Relaxed structures: Mg3B2O6

Biaxial strain was applied to Mg3B2O6 in the (010) plane. Positive strain is tensile. The atoms and the rest of the lattice relaxed, so that the only stress is the imposed one.

Mg3B2O6 (Pnnm), -1.5% biaxial strain in the (010) plane, relaxed in PBEsol (VASP):
{"group": "Pnnm", "cell": {"a": 4.435, "b": 5.428, "c": 8.299}, "sites": [["B", "4g", 0.0469, 0.2426, 0.5], ["Mg", "2a", 0, 0, 0], ["Mg", "4f", 0, 0.5, 0.186], ["O", "4g", 0.2482, 0.3262, 0], ["O", "8h", 0.204, 0.297, 0.3589]]}

Mg3B2O6 (Pnnm), -3% biaxial strain in the (010) plane, relaxed in PBEsol (VASP):
{"group": "Pnnm", "cell": {"a": 4.368, "b": 5.484, "c": 8.173}, "sites": [["B", "4g", 0.0474, 0.2424, 0.5], ["Mg", "2a", 0, 0, 0], ["Mg", "4f", 0, 0.5, 0.1855], ["O", "4g", 0.2468, 0.329, 0], ["O", "8h", 0.2055, 0.2981, 0.3573]]}

Mg3B2O6 (Pnnm), -4.5% biaxial strain in the (010) plane, relaxed in PBEsol (VASP):
{"group": "Pnnm", "cell": {"a": 4.3, "b": 5.547, "c": 8.046}, "sites": [["B", "4g", 0.0484, 0.2422, 0.5], ["Mg", "2a", 0, 0, 0], ["Mg", "4f", 0, 0.5, 0.1852], ["O", "4g", 0.246, 0.3319, 0], ["O", "8h", 0.2077, 0.2991, 0.3557]]}

Mg3B2O6 (Pnnm), -4.5% biaxial strain in the (010) plane, other dimensions held, relaxed in PBEsol (VASP):
{"group": "Pnnm", "cell": {"a": 4.3, "b": 5.379, "c": 8.046}, "sites": [["B", "4g", 0.0502, 0.24, 0.5], ["Mg", "2a", 0, 0, 0], ["Mg", "4f", 0, 0.5, 0.1857], ["O", "4g", 0.2466, 0.3317, 0], ["O", "8h", 0.2087, 0.2981, 0.3556]]}
